Relaxed structures: InAlSb2

In InAlSb2, one Al atom in 7 was replaced by Ge, Cd or Pb. All runs used one cell of 28 atoms, in which the atoms and the lattice relaxed.

Ge substituting for Al in InAlSb2 (R3m), 1 in 7, relaxed in r2SCAN (VASP):
{"group": "R3", "cell": {"a": 11.961, "c": 22.05}, "sites": [["Al", "9b", 0.0452, 0.2361, 0.0238], ["Al", "9b", 0.143, 0.7119, 0.3567], ["Ge", "3a", 0, 0, 0.3552], ["In", "3a", 0, 0, 0.8578], ["In", "9b", 0.048, 0.2392, 0.5239], ["In", "9b", 0.1427, 0.7146, 0.8579], ["Sb", "3a", 0, 0, 0.4781], ["Sb", "3a", 0, 0, 0.9863], ["Sb", "9b", 0.0455, 0.237, 0.6528], ["Sb", "9b", 0.0477, 0.2376, 0.1449], ["Sb", "9b", 0.1375, 0.7164, 0.9865], ["Sb", "9b", 0.143, 0.7139, 0.4777]]}

Cd substituting for Al in InAlSb2 (R3m), 1 in 7, relaxed in r2SCAN (VASP):
{"group": "R3", "cell": {"a": 11.909, "c": 22.245}, "sites": [["Al", "9b", 0.048, 0.2366, 0.5952], ["Al", "9b", 0.1406, 0.7103, 0.927], ["Cd", "3a", 0, 0, 0.9258], ["In", "3a", 0, 0, 0.4297], ["In", "9b", 0.0465, 0.2369, 0.0979], ["In", "9b", 0.1405, 0.7158, 0.43], ["Sb", "3a", 0, 0, 0.0515], ["Sb", "3a", 0, 0, 0.5575], ["Sb", "9b", 0.0442, 0.2383, 0.2252], ["Sb", "9b", 0.0483, 0.2376, 0.716], ["Sb", "9b", 0.1356, 0.7168, 0.5563], ["Sb", "9b", 0.1449, 0.717, 0.0475]]}

Cd substituting for Al in InAlSb2 (R3m), 1 in 7, relaxed in PBEsol (VASP):
{"group": "R3", "cell": {"a": 11.851, "c": 22.145}, "sites": [["Al", "9b", 0.0481, 0.2368, 0.0238], ["Al", "9b", 0.1405, 0.7104, 0.3555], ["Cd", "3a", 0, 0, 0.3543], ["In", "3a", 0, 0, 0.8583], ["In", "9b", 0.0464, 0.2366, 0.5266], ["In", "9b", 0.1405, 0.7159, 0.8587], ["Sb", "3a", 0, 0, 0.4795], ["Sb", "3a", 0, 0, 0.986], ["Sb", "9b", 0.0443, 0.2383, 0.6537], ["Sb", "9b", 0.0483, 0.2377, 0.1447], ["Sb", "9b", 0.1368, 0.7165, 0.9849], ["Sb", "9b", 0.145, 0.7172, 0.4762]]}

Pb substituting for Al in InAlSb2 (R3m), 1 in 7, relaxed in r2SCAN (VASP):
{"group": "R3", "cell": {"a": 12.036, "c": 22.168}, "sites": [["Al", "9b", 0.0425, 0.2324, 0.0248], ["Al", "9b", 0.143, 0.7079, 0.3559], ["In", "3a", 0, 0, 0.8575], ["In", "9b", 0.0486, 0.2417, 0.5253], ["In", "9b", 0.1407, 0.7162, 0.8564], ["Pb", "3a", 0, 0, 0.3537], ["Sb", "3a", 0, 0, 0.4865], ["Sb", "3a", 0, 0, 0.9863], ["Sb", "9b", 0.0425, 0.2373, 0.6535], ["Sb", "9b", 0.0484, 0.2375, 0.1457], ["Sb", "9b", 0.1239, 0.7209, 0.9837], ["Sb", "9b", 0.145, 0.7155, 0.4766]]}

Pb substituting for Al in InAlSb2 (R3m), 1 in 7, relaxed in PBEsol (VASP):
{"group": "R3", "cell": {"a": 11.983, "c": 22.069}, "sites": [["Al", "9b", 0.0422, 0.2323, 0.0248], ["Al", "9b", 0.143, 0.7081, 0.3557], ["In", "3a", 0, 0, 0.8575], ["In", "9b", 0.0488, 0.2419, 0.5253], ["In", "9b", 0.141, 0.7165, 0.8565], ["Pb", "3a", 0, 0, 0.3538], ["Sb", "3a", 0, 0, 0.4865], ["Sb", "3a", 0, 0, 0.9861], ["Sb", "9b", 0.0426, 0.2373, 0.6534], ["Sb", "9b", 0.0487, 0.2376, 0.1459], ["Sb", "9b", 0.1247, 0.721, 0.9838], ["Sb", "9b", 0.145, 0.7154, 0.4766]]}
